Relaxed structures: Ga4Al4TeSe7

One point defect at a time was put into Ga4Al4TeSe7: Ga vacancy (site 1 of 4); Ga vacancy (site 4 of 4); Se vacancy (site 7 of 7). The perfect cell has 48 atoms. Its lattice was held, and the atoms relaxed.

Ga4Al4TeSe7 (P3m1), relaxed in rVV10:
{"group": "P3m1", "cell": {"a": 3.869, "c": 32.572}, "sites": [["Al", "1a", 0, 0, 0.0396], ["Al", "1a", 0, 0, 0.9603], ["Al", "1b", "1/3", "2/3", 0.2085], ["Al", "1c", "2/3", "1/3", 0.7128], ["Ga", "1a", 0, 0, 0.4681], ["Ga", "1a", 0, 0, 0.5439], ["Ga", "1b", "1/3", "2/3", 0.2857], ["Ga", "1c", "2/3", "1/3", 0.79], ["Se", "1a", 0, 0, 0.1741], ["Se", "1a", 0, 0, 0.3221], ["Se", "1a", 0, 0, 0.6784], ["Se", "1a", 0, 0, 0.8263], ["Se", "1b", "1/3", "2/3", 0.58], ["Se", "1c", "2/3", "1/3", 0.0746], ["Se", "1c", "2/3", "1/3", 0.9257], ["Te", "1b", "1/3", "2/3", 0.4249]]}

Ga4Al4TeSe7 (P3m1), relaxed in r2SCAN+D4:
{"group": "P3m1", "cell": {"a": 3.794, "c": 32.854}, "sites": [["Al", "1a", 0, 0, 0.039], ["Al", "1a", 0, 0, 0.9607], ["Al", "1b", "1/3", "2/3", 0.7134], ["Al", "1c", "2/3", "1/3", 0.21], ["Ga", "1a", 0, 0, 0.469], ["Ga", "1a", 0, 0, 0.5427], ["Ga", "1b", "1/3", "2/3", 0.789], ["Ga", "1c", "2/3", "1/3", 0.2856], ["Se", "1a", 0, 0, 0.1764], ["Se", "1a", 0, 0, 0.3207], ["Se", "1a", 0, 0, 0.6798], ["Se", "1a", 0, 0, 0.8241], ["Se", "1b", "1/3", "2/3", 0.0732], ["Se", "1b", "1/3", "2/3", 0.9268], ["Se", "1c", "2/3", "1/3", 0.5775], ["Te", "1c", "2/3", "1/3", 0.4271]]}

A neutral Ga vacancy (site 1 of 4) in Ga4Al4TeSe7 (P3m1), 48-atom cell, relaxed in r2SCAN+D3(BJ):
47
Lattice="0 6.5657 0 -5.6861 -3.2829 0 0 0 32.6802" pbc="T T T"
Al -5.684 -3.265 1.212
Al -3.789 0.018 1.213
Al -1.894 3.301 1.213
Se -3.789 -2.171 2.337
Se -5.684 1.112 2.338
Se -1.894 1.112 2.337
Se -3.785 -0.109 5.738
Se -5.684 3.167 5.738
Se -1.898 3.174 5.738
Al -5.684 -1.206 6.834
Al -3.789 2.076 6.851
Al -1.894 5.359 6.851
Ga -5.684 -1.216 9.314
Ga -3.79 2.066 9.338
Ga -1.893 5.349 9.338
Se -3.797 -0.127 10.482
Se -5.684 3.173 10.483
Se -1.885 3.155 10.482
Te -3.889 1.826 13.82
Te -1.794 5.109 13.82
Te -5.684 -2.132 14.985
Ga -3.714 -0.323 15.208
Ga -1.968 2.96 15.208
Ga -5.684 -2.919 17.571
Ga -3.787 0.172 17.585
Ga -1.895 3.455 17.585
Se -1.817 -0.868 18.662
Se -3.866 2.415 18.662
Se -5.684 -0.841 18.839
Se -5.684 -3.11 22.071
Se -3.785 0.174 22.066
Se -1.898 3.456 22.066
Al -3.79 -2.015 23.176
Al -5.684 1.265 23.171
Al -1.893 1.268 23.176
Ga -3.788 -2.022 25.661
Ga -5.684 1.258 25.658
Ga -1.894 1.261 25.661
Se -5.684 -3.119 26.811
Se -3.789 0.166 26.815
Se -1.893 3.449 26.815
Se -3.789 -2.16 30.207
Se -5.684 1.123 30.206
Se -1.894 1.123 30.207
Al -5.684 -3.255 31.32
Al -3.789 0.028 31.321
Al -1.894 3.311 31.321

A neutral Ga vacancy (site 1 of 4) in Ga4Al4TeSe7 (P3m1), 48-atom cell, relaxed in rVV10:
47
Lattice="0 6.7013 0 -5.8035 -3.3507 0 0 0 32.5718" pbc="T T T"
Al -5.802 -3.323 1.218
Al -3.867 0.028 1.218
Al -1.933 3.378 1.218
Se -3.868 -2.207 2.36
Se -5.802 1.143 2.36
Se -1.933 1.143 2.36
Se -3.863 -0.122 5.667
Se -5.802 3.221 5.671
Se -1.937 3.229 5.667
Al -5.802 -1.242 6.78
Al -3.866 2.107 6.798
Al -1.934 5.457 6.798
Ga -5.802 -1.253 9.292
Ga -3.867 2.095 9.319
Ga -1.933 5.446 9.319
Se -3.877 -0.143 10.497
Se -5.802 3.228 10.492
Se -1.923 3.207 10.497
Te -3.975 1.862 13.709
Te -1.825 5.212 13.709
Te -5.802 -2.205 14.898
Ga -3.806 -0.339 15.12
Ga -1.994 3.011 15.12
Ga -5.802 -2.989 17.56
Ga -3.864 0.177 17.551
Ga -1.936 3.527 17.551
Se -1.859 -0.889 18.676
Se -3.941 2.462 18.676
Se -5.802 -0.861 18.843
Se -5.802 -3.165 21.955
Se -3.862 0.187 21.954
Se -1.938 3.537 21.954
Al -3.869 -2.048 23.076
Al -5.802 1.302 23.07
Al -1.931 1.303 23.076
Ga -3.867 -2.054 25.594
Ga -5.802 1.293 25.589
Ga -1.933 1.296 25.594
Se -5.802 -3.175 26.776
Se -3.868 0.179 26.779
Se -1.932 3.529 26.779
Se -3.867 -2.196 30.074
Se -5.802 1.154 30.074
Se -1.933 1.155 30.074
Al -5.802 -3.314 31.203
Al -3.867 0.037 31.203
Al -1.933 3.387 31.203

A neutral Ga vacancy (site 4 of 4) in Ga4Al4TeSe7 (P3m1), 48-atom cell, relaxed in r2SCAN+D3(BJ):
47
Lattice="0 6.5657 0 -5.6861 -3.2829 0 0 0 32.6802" pbc="T T T"
Al -3.795 0.014 1.281
Al -0.005 0.015 1.281
Al -1.901 3.297 1.281
Se -3.795 -2.175 2.406
Se -1.9 1.108 2.406
Se -0.005 4.391 2.405
Se -3.791 -0.095 5.804
Se -1.904 3.187 5.804
Se -0.005 6.464 5.805
Al -3.795 2.09 6.917
Al -0.005 2.09 6.901
Al -1.9 5.373 6.917
Ga -3.797 2.081 9.405
Ga -0.005 2.081 9.381
Ga -1.899 5.364 9.405
Se -3.804 -0.113 10.548
Se -1.892 3.17 10.548
Se -0.005 6.47 10.55
Te -3.895 1.837 13.886
Te -1.8 5.12 13.886
Te -0.005 1.162 15.051
Ga -3.721 -0.311 15.274
Ga -1.975 2.972 15.274
Ga -0.005 0.375 17.637
Ga -3.794 0.183 17.651
Ga -1.902 3.466 17.651
Se -1.823 -0.857 18.728
Se -3.872 2.426 18.728
Se -0.005 2.452 18.905
Se -3.791 0.171 22.134
Se -0.005 0.17 22.138
Se -1.904 3.454 22.134
Al -3.796 -2.018 23.244
Al -1.899 1.265 23.244
Al -0.005 4.546 23.239
Ga -3.795 -2.024 25.729
Ga -1.901 1.259 25.729
Ga -0.005 4.538 25.726
Se -3.796 0.163 26.882
Se -0.005 0.161 26.879
Se -1.9 3.446 26.882
Se -3.796 -2.164 30.274
Se -1.9 1.119 30.274
Se -0.005 4.402 30.276
Al -3.795 0.024 31.389
Al -0.005 0.025 31.389
Al -1.901 3.307 31.389

A neutral Ga vacancy (site 4 of 4) in Ga4Al4TeSe7 (P3m1), 48-atom cell, relaxed in rVV10:
47
Lattice="0 6.7013 0 -5.8035 -3.3507 0 0 0 32.5718" pbc="T T T"
Al -3.873 0.019 1.287
Al -0.005 0.02 1.287
Al -1.94 3.37 1.287
Se -3.874 -2.216 2.428
Se -1.939 1.135 2.428
Se -0.005 4.485 2.427
Se -3.869 -0.102 5.733
Se -1.944 3.249 5.733
Se -0.005 6.592 5.735
Al -0.005 2.129 6.844
Al -3.873 2.127 6.862
Al -1.94 5.478 6.862
Ga -3.874 2.116 9.383
Ga -0.005 2.119 9.357
Ga -1.939 5.467 9.383
Se -3.883 -0.122 10.561
Se -1.93 3.229 10.561
Se -0.005 6.6 10.557
Te -3.981 1.876 13.775
Te -1.832 5.227 13.775
Te -0.005 1.16 14.963
Ga -3.813 -0.325 15.186
Ga -2 3.026 15.186
Ga -3.871 0.19 17.617
Ga -0.005 0.375 17.626
Ga -1.942 3.54 17.617
Se -1.865 -0.876 18.741
Se -3.948 2.475 18.741
Se -0.005 2.503 18.909
Se -3.869 0.183 22.022
Se -0.005 0.182 22.024
Se -1.944 3.533 22.022
Al -3.875 -2.052 23.145
Al -1.938 1.298 23.145
Al -0.005 4.648 23.139
Ga -3.873 -2.059 25.662
Ga -1.94 1.292 25.662
Ga -0.005 4.639 25.658
Se -3.874 0.174 26.847
Se -0.005 0.171 26.844
Se -1.939 3.524 26.847
Se -3.874 -2.209 30.143
Se -1.939 1.142 30.143
Se -0.005 4.493 30.144
Al -3.873 0.024 31.272
Al -0.005 0.024 31.272
Al -1.94 3.375 31.272

A neutral Se vacancy (site 7 of 7) in Ga4Al4TeSe7 (P3m1), 48-atom cell, relaxed in r2SCAN+D3(BJ):
{"group": "P31m", "cell": {"a": 6.566, "c": 32.68}, "sites": [["Al", "1a", 0, 0, 0.0373], ["Al", "1a", 0, 0, 0.9587], ["Al", "2b", "1/3", "2/3", 0.0367], ["Al", "2b", "1/3", "2/3", 0.9579], ["Al", "3c", 0, 0.3333, 0.2089], ["Al", "3c", 0, 0.6803, 0.716], ["Ga", "1a", 0, 0, 0.4698], ["Ga", "1a", 0, 0, 0.5439], ["Ga", "2b", "1/3", "2/3", 0.4696], ["Ga", "2b", "1/3", "2/3", 0.5437], ["Ga", "3c", 0, 0.3333, 0.2849], ["Ga", "3c", 0, 0.7098, 0.7926], ["Se", "1a", 0, 0, 0.175], ["Se", "1a", 0, 0, 0.3202], ["Se", "1a", 0, 0, 0.6774], ["Se", "2b", "1/3", "2/3", 0.175], ["Se", "2b", "1/3", "2/3", 0.3202], ["Se", "2b", "1/3", "2/3", 0.6847], ["Se", "2b", "1/3", "2/3", 0.824], ["Se", "3c", 0, 0.3339, 0.5788], ["Se", "3c", 0, 0.666, 0.0713], ["Se", "3c", 0, 0.6683, 0.9241], ["Te", "3c", 0, 0.3331, 0.4274]]}

A neutral Se vacancy (site 7 of 7) in Ga4Al4TeSe7 (P3m1), 48-atom cell, relaxed in rVV10:
{"group": "P31m", "cell": {"a": 6.701, "c": 32.572}, "sites": [["Al", "1a", 0, 0, 0.0378], ["Al", "1a", 0, 0, 0.9587], ["Al", "2b", "1/3", "2/3", 0.0372], ["Al", "2b", "1/3", "2/3", 0.9577], ["Al", "3c", 0, 0.3334, 0.2077], ["Al", "3c", 0, 0.6782, 0.7153], ["Ga", "1a", 0, 0, 0.469], ["Ga", "1a", 0, 0, 0.5449], ["Ga", "2b", "1/3", "2/3", 0.4688], ["Ga", "2b", "1/3", "2/3", 0.5446], ["Ga", "3c", 0, 0.3333, 0.285], ["Ga", "3c", 0, 0.7071, 0.7935], ["Se", "1a", 0, 0, 0.1733], ["Se", "1a", 0, 0, 0.3214], ["Se", "1a", 0, 0, 0.6768], ["Se", "2b", "1/3", "2/3", 0.1733], ["Se", "2b", "1/3", "2/3", 0.3214], ["Se", "2b", "1/3", "2/3", 0.6831], ["Se", "2b", "1/3", "2/3", 0.8264], ["Se", "3c", 0, 0.3341, 0.5809], ["Se", "3c", 0, 0.6658, 0.0725], ["Se", "3c", 0, 0.6685, 0.9234], ["Te", "3c", 0, 0.3331, 0.4256]]}

A neutral Se vacancy (site 7 of 7) in Ga4Al4TeSe7 (P3m1), 48-atom cell, relaxed in r2SCAN+D4:
{"group": "P31m", "cell": {"a": 6.572, "c": 32.854}, "sites": [["Al", "1a", 0, 0, 0.037], ["Al", "1a", 0, 0, 0.9588], ["Al", "2b", "1/3", "2/3", 0.0365], ["Al", "2b", "1/3", "2/3", 0.958], ["Al", "3c", 0, 0.3333, 0.2093], ["Al", "3c", 0, 0.68, 0.716], ["Ga", "1a", 0, 0, 0.4699], ["Ga", "1a", 0, 0, 0.5437], ["Ga", "2b", "1/3", "2/3", 0.4697], ["Ga", "2b", "1/3", "2/3", 0.5435], ["Ga", "3c", 0, 0.3333, 0.285], ["Ga", "3c", 0, 0.7088, 0.7923], ["Se", "1a", 0, 0, 0.1756], ["Se", "1a", 0, 0, 0.3201], ["Se", "1a", 0, 0, 0.6778], ["Se", "2b", "1/3", "2/3", 0.1756], ["Se", "2b", "1/3", "2/3", 0.3201], ["Se", "2b", "1/3", "2/3", 0.6849], ["Se", "2b", "1/3", "2/3", 0.8237], ["Se", "3c", 0, 0.3339, 0.5784], ["Se", "3c", 0, 0.666, 0.0709], ["Se", "3c", 0, 0.6681, 0.9244], ["Te", "3c", 0, 0.3331, 0.4278]]}
